Relaxed structures: TeAsBr

In TeAsBr, every As atom was replaced by P, Sb or Bi. Each began in the structure of TeAsBr, and the atoms and the lattice relaxed within its symmetry.

TeAsBr (P3m1), relaxed in r2SCAN+D3(BJ) (VASP):
{"group": "P3m1", "cell": {"a": 3.937, "c": 6.404}, "sites": [["As", "1a", 0, 0, 0.0031], ["Br", "1c", "2/3", "1/3", 0.724], ["Te", "1b", "1/3", "2/3", 0.2497]]}

TeAsBr (P3m1), relaxed in LDA (GPAW):
{"group": "P3m1", "cell": {"a": 3.886, "c": 6.133}, "sites": [["As", "1a", 0, 0, 0.0022], ["Br", "1c", "2/3", "1/3", 0.7153], ["Te", "1b", "1/3", "2/3", 0.2593]]}

TeAsBr (P3m1), relaxed in r2SCAN+D4 (VASP):
{"group": "P3m1", "cell": {"a": 3.943, "c": 6.441}, "sites": [["As", "1a", 0, 0, 0.0029], ["Br", "1c", "2/3", "1/3", 0.7258], ["Te", "1b", "1/3", "2/3", 0.2481]]}

TeAsBr (P3m1), relaxed in HSE06+D3(BJ) (VASP):
{"group": "P3m1", "cell": {"a": 3.874, "c": 6.191}, "sites": [["As", "1a", 0, 0, 0.0031], ["Br", "1c", "2/3", "1/3", 0.7169], ["Te", "1b", "1/3", "2/3", 0.2568]]}

TePBr (P3m1), relaxed in rev-vdW-DF2 (VASP):
{"group": "P3m1", "cell": {"a": 3.837, "c": 6.245}, "sites": [["Br", "1c", "2/3", "1/3", 0.7227], ["P", "1a", 0, 0, 0.0044], ["Te", "1b", "1/3", "2/3", 0.2496]]}

TePBr (P3m1), relaxed in LDA (GPAW):
{"group": "P3m1", "cell": {"a": 3.767, "c": 6.073}, "sites": [["Br", "1c", "2/3", "1/3", 0.7225], ["P", "1a", 0, 0, 0.0028], ["Te", "1b", "1/3", "2/3", 0.2515]]}

TePBr (P3m1), relaxed in r2SCAN+D4 (VASP):
{"group": "P3m1", "cell": {"a": 3.822, "c": 6.358}, "sites": [["Br", "1c", "2/3", "1/3", 0.7307], ["P", "1a", 0, 0, 0.0043], ["Te", "1b", "1/3", "2/3", 0.2418]]}

TePBr (P3m1), relaxed in HSE06+D3(BJ) (VASP):
{"group": "P3m1", "cell": {"a": 3.753, "c": 6.107}, "sites": [["Br", "1c", "2/3", "1/3", 0.7232], ["P", "1a", 0, 0, 0.0042], ["Te", "1b", "1/3", "2/3", 0.2494]]}

TeSbBr (P3m1), relaxed in r2SCAN+D3(BJ) (VASP):
{"group": "P3m1", "cell": {"a": 4.18, "c": 6.576}, "sites": [["Br", "1c", "2/3", "1/3", 0.7173], ["Sb", "1a", 0, 0, 0.9997], ["Te", "1b", "1/3", "2/3", 0.2597]]}

TeSbBr (P3m1), relaxed in r2SCAN+D4 (VASP):
{"group": "P3m1", "cell": {"a": 4.187, "c": 6.618}, "sites": [["Br", "1c", "2/3", "1/3", 0.7194], ["Sb", "1a", 0, 0, 0.9996], ["Te", "1b", "1/3", "2/3", 0.2579]]}

TeSbBr (P3m1), relaxed in HSE06+D3(BJ) (VASP):
{"group": "P3m1", "cell": {"a": 4.112, "c": 6.347}, "sites": [["Br", "1c", "2/3", "1/3", 0.7088], ["Sb", "1a", 0, 0, 0.9999], ["Te", "1b", "1/3", "2/3", 0.2681]]}

TeBiBr (P3m1), relaxed in r2SCAN+D3(BJ) (VASP):
{"group": "P3m1", "cell": {"a": 4.288, "c": 6.629}, "sites": [["Bi", "1a", 0, 0, 0.9991], ["Br", "1c", "2/3", "1/3", 0.7169], ["Te", "1b", "1/3", "2/3", 0.2608]]}

TeBiBr (P3m1), relaxed in rev-vdW-DF2 (VASP):
{"group": "P3m1", "cell": {"a": 4.3, "c": 6.55}, "sites": [["Bi", "1a", 0, 0, 0.9992], ["Br", "1c", "2/3", "1/3", 0.7104], ["Te", "1b", "1/3", "2/3", 0.2672]]}

TeBiBr (P3m1), relaxed in LDA (GPAW):
{"group": "P3m1", "cell": {"a": 4.222, "c": 6.314}, "sites": [["Bi", "1a", 0, 0, 0.999], ["Br", "1c", "2/3", "1/3", 0.7047], ["Te", "1b", "1/3", "2/3", 0.2731]]}

TeBiBr (P3m1), relaxed in r2SCAN+D4 (VASP):
{"group": "P3m1", "cell": {"a": 4.293, "c": 6.676}, "sites": [["Bi", "1a", 0, 0, 0.9984], ["Br", "1c", "2/3", "1/3", 0.7198], ["Te", "1b", "1/3", "2/3", 0.2586]]}

TeBiBr (P3m1), relaxed in HSE06+D3(BJ) (VASP):
{"group": "P3m1", "cell": {"a": 4.222, "c": 6.382}, "sites": [["Bi", "1a", 0, 0, 0.9993], ["Br", "1c", "2/3", "1/3", 0.7072], ["Te", "1b", "1/3", "2/3", 0.2703]]}

TeSbBr (P3m1), held on the lattice of TeAsBr, relaxed in r2SCAN+D3(BJ) (VASP):
{"group": "P3m1", "cell": {"a": 3.937, "c": 6.404}, "sites": [["Br", "1c", "2/3", "1/3", 0.6962], ["Sb", "1a", 0, 0, 0.0014], ["Te", "1b", "1/3", "2/3", 0.2792]]}

TeSbBr (P3m1), held on the lattice of TeAsBr, relaxed in rev-vdW-DF2 (VASP):
{"group": "P3m1", "cell": {"a": 3.961, "c": 6.337}, "sites": [["Br", "1c", "2/3", "1/3", 0.6908], ["Sb", "1a", 0, 0, 0.0013], ["Te", "1b", "1/3", "2/3", 0.2848]]}

TeSbBr (P3m1), held on the lattice of TeAsBr, relaxed in LDA (GPAW):
{"group": "P3m1", "cell": {"a": 3.886, "c": 6.134}, "sites": [["Br", "1c", "2/3", "1/3", 0.6862], ["Sb", "1a", 0, 0, 0.0016], ["Te", "1b", "1/3", "2/3", 0.289]]}

TeSbBr (P3m1), held on the lattice of TeAsBr, relaxed in r2SCAN+D4 (VASP):
{"group": "P3m1", "cell": {"a": 3.942, "c": 6.441}, "sites": [["Br", "1c", "2/3", "1/3", 0.6977], ["Sb", "1a", 0, 0, 0.0013], ["Te", "1b", "1/3", "2/3", 0.2778]]}

TeSbBr (P3m1), held on the lattice of TeAsBr, relaxed in HSE06+D3(BJ) (VASP):
{"group": "P3m1", "cell": {"a": 3.875, "c": 6.193}, "sites": [["Br", "1c", "2/3", "1/3", 0.6891], ["Sb", "1a", 0, 0, 0.0014], ["Te", "1b", "1/3", "2/3", 0.2863]]}
